Computed properties of Zr4VC5 (R-3m)

The starting structure is that of Zr4MoC5 (R-3m), with Mo replaced by V.

Method
VASP relaxed the cell in PBEsol, with PBE PAW potentials (C, V_sv, Zr_sv), a 520 eV cutoff, Gaussian smearing of 0.1 eV. A copy was also relaxed with the machine-learned potential PET-MAD-S 1.6.

Computing times, on virtual CPUs of a shared server
Method | k-points | One run
PBEsol (VASP) | 11×11×11 | 2.6 min on 4 CPUs
PET-MAD-S 1.6 | n/a | under 1 s on 1 CPU
One run is the wall time to compute the 10-atom cell from scratch, at fixed geometry with those k-points, plus any analysis of its bands, orbitals and charges, which differs between methods.

The density of states is a broadened average over interpolated bands, and can be 20% or more from the value at the Fermi level itself. The formation energy's elemental references include diamond-cubic C.

Structure
The crystal is trigonal (R-3m). Its primitive cell in extended XYZ format, in Å:
10
Lattice="-1.6186 -2.8036 0 -1.6186 2.8036 0 1.6186 -0.9345 -13.1254" pbc="T T T"
C -1.619 0.935 -2.727
C 0 0 0
C 0 -1.869 -10.399
C -1.619 -0.935 -5.448
C 0 0 -7.677
V 0 -1.869 -6.563
Zr -1.619 -0.935 -9.033
Zr 0 0 -11.76
Zr -1.619 -0.935 -1.365
Zr 0 0 -4.093

Stability
At 0 K, PET-MAD-S 1.6 finds no imaginary vibration in a supercell of 40 atoms.

Properties
Method | Formation energy (eV/atom) | Volume per atom (Å³) | Bulk modulus (GPa) | Density of states at E_F (states/eV per atom)
PBEsol | −0.785 | 11.91 | n/a | 0.31
PET-MAD-S 1.6 | −0.905 | 12.26 | 217 | n/a

It has no band gap in PBEsol, and the states at the Fermi level are mainly V d and C p.